Relaxed structures: IrCu

The outermost plane of Cu on both faces of a (110) film of IrCu was replaced by Ni, Ru or Ag. The film has 16 atoms in its cell. They relaxed, at the in-plane lattice that an earlier step gave it.

A (110) film of IrCu, about 8 Å thick ({110} on the underlying tetragonal axes), relaxed in PBEsol:
16
Lattice="7.0073 0 0 0 3.825 0 0 0 18.7376" pbc="T T F"
Ir 0.936 0.956 6.581
Cu 4.294 0.956 6.555
Cu 2.714 2.869 6.555
Ir 6.071 2.869 6.581
Cu 2.711 0.956 8.441
Ir 6.101 0.956 8.396
Ir 0.906 2.869 8.396
Cu 4.296 2.869 8.441
Ir 0.906 0.956 10.342
Cu 4.296 0.956 10.297
Cu 2.711 2.869 10.297
Ir 6.101 2.869 10.342
Cu 2.714 0.956 12.183
Ir 6.071 0.956 12.156
Ir 0.936 2.869 12.156
Cu 4.294 2.869 12.183

A (110) film of IrCu, about 8 Å thick ({110} on the underlying tetragonal axes), with Ni for the outermost Cu, spin-polarized, relaxed in PBEsol:
16
Lattice="7.0073 0 0 0 3.825 0 0 0 18.6295" pbc="T T F"
Ir 0.979 0.956 6.54
Ir 6.028 2.869 6.54
Ni 4.31 0.956 6.577
Ni 2.697 2.869 6.577
Ir 6.102 0.956 8.329
Ir 0.906 2.869 8.329
Cu 2.711 0.956 8.39
Cu 4.297 2.869 8.39
Cu 4.297 0.956 10.239
Cu 2.711 2.869 10.239
Ir 0.906 0.956 10.301
Ir 6.102 2.869 10.301
Ni 2.697 0.956 12.053
Ir 6.028 0.956 12.089
Ir 0.979 2.869 12.089
Ni 4.31 2.869 12.053

A (110) film of IrCu, about 8 Å thick ({110} on the underlying tetragonal axes), with Ru for the outermost Cu, relaxed in PBEsol:
16
Lattice="7.0073 0 0 0 3.825 0 0 0 18.6295" pbc="T T F"
Ru 4.276 0.956 6.418
Ru 2.732 2.869 6.418
Ir 0.97 0.956 6.494
Ir 6.037 2.869 6.494
Ir 6.1 0.956 8.298
Ir 0.907 2.869 8.298
Cu 2.693 0.956 8.404
Cu 4.314 2.869 8.404
Cu 4.314 0.956 10.226
Cu 2.693 2.869 10.226
Ir 0.907 0.956 10.331
Ir 6.1 2.869 10.331
Ir 6.037 0.956 12.135
Ir 0.97 2.869 12.135
Ru 2.732 0.956 12.212
Ru 4.276 2.869 12.212

A (110) film of IrCu, about 8 Å thick ({110} on the underlying tetragonal axes), with Ag for the outermost Cu, relaxed in PBEsol:
16
Lattice="7.0073 0 0 0 3.825 0 0 0 18.6295" pbc="T T F"
Ag 4.399 0.956 6.097
Ag 2.609 2.869 6.097
Ir 0.829 0.956 6.516
Ir 6.178 2.869 6.516
Cu 2.742 0.956 8.327
Cu 4.265 2.869 8.327
Ir 6.063 0.956 8.386
Ir 0.944 2.869 8.386
Ir 0.944 0.956 10.244
Ir 6.063 2.869 10.244
Cu 4.265 0.956 10.303
Cu 2.742 2.869 10.303
Ir 6.178 0.956 12.114
Ir 0.829 2.869 12.114
Ag 2.609 0.956 12.533
Ag 4.399 2.869 12.533
